Computed properties of NaCu7O4 (C2/m)

NaCu7O4 was derived from InCu7O4 (C2/m; itself made from Cu2O by substitution) by replacing In by Na.

Method
We optimised the atoms and lattice with plane-wave PBEsol in our DFT code, keeping the symmetry. We then ran the hybrid HSE06 (VASP) on the result. For comparison we relaxed it with the machine-learned potential MACE-MPA-0 and r2SCAN (our DFT code).

Computing times, on virtual CPUs of a shared Intel Xeon (Granite Rapids) server
Method | k-points | One run
PBEsol (our DFT code) | 6×6×3 | 1.7 min on 1 CPU
r2SCAN (our DFT code) | 6×6×3 | 2.2 min on 1 CPU
HSE06 (VASP) | 3×3×2 | not given
MACE-MPA-0 | n/a | under 1 s on 1 CPU
One run is the wall time to compute the 12-atom cell from scratch, at fixed geometry with those k-points, plus any analysis of its bands, orbitals and charges, which differs between methods.

Structure
The crystal is monoclinic (C2/m). Its primitive cell in POSCAR format:
NaCu7O4
1.0
3.0884 -2.976 0.1331
3.0884 2.976 0.1331
0.3813 0 8.7174
O Cu Na
4 7 1
Direct
0.2279 0.2279 0.3574
0.7721 0.7721 0.6426
0.2644 0.2644 0.8839
0.7356 0.7356 0.1161
0 0 0.5
0.9919 0.4668 0.2266
0.4668 0.9919 0.2266
0.5 0.5 0
0 0 0
0.0081 0.5332 0.7734
0.5332 0.0081 0.7734
0.5 0.5 0.5

Stability
At 0 K, PBEsol finds no imaginary vibration at the zone centre, though MACE-MPA-0 finds it unstable against strain.

Properties
Band gap (eV): PBEsol gives 0.87, HSE06 gives 2.37, r2SCAN gives 1.09
Formation energy (eV/atom): PBEsol gives −0.504, MACE-MPA-0 gives −0.615, r2SCAN gives −0.611
Volume per atom (Å³): PBEsol gives 13.33, MACE-MPA-0 gives 13.97, r2SCAN gives 13.51
Bulk modulus (GPa): PBEsol gives 98
Harmonic-mean electron mass (m_e): PBEsol gives 1.759, r2SCAN gives 1.373
Harmonic-mean hole mass (m_e): r2SCAN gives 0.77
Shear modulus (GPa): PBEsol gives 4

In PBEsol the gap is nearly direct; the valence edge is mainly Cu d.